Relaxed structures: V3Pt

In V3Pt, every Pt atom was replaced by Co, Ni or Au. Each began in the structure of V3Pt, and the atoms and the lattice relaxed within its symmetry.

V3Ni (Pm-3n), held on the lattice of V3Pt, spin-polarized, relaxed in PBEsol (VASP):
{"group": "Pm-3n", "cell": {"a": 4.754}, "sites": [["Ni", "2a", 0, 0, 0], ["V", "6d", 0, 0.25, 0.5]]}
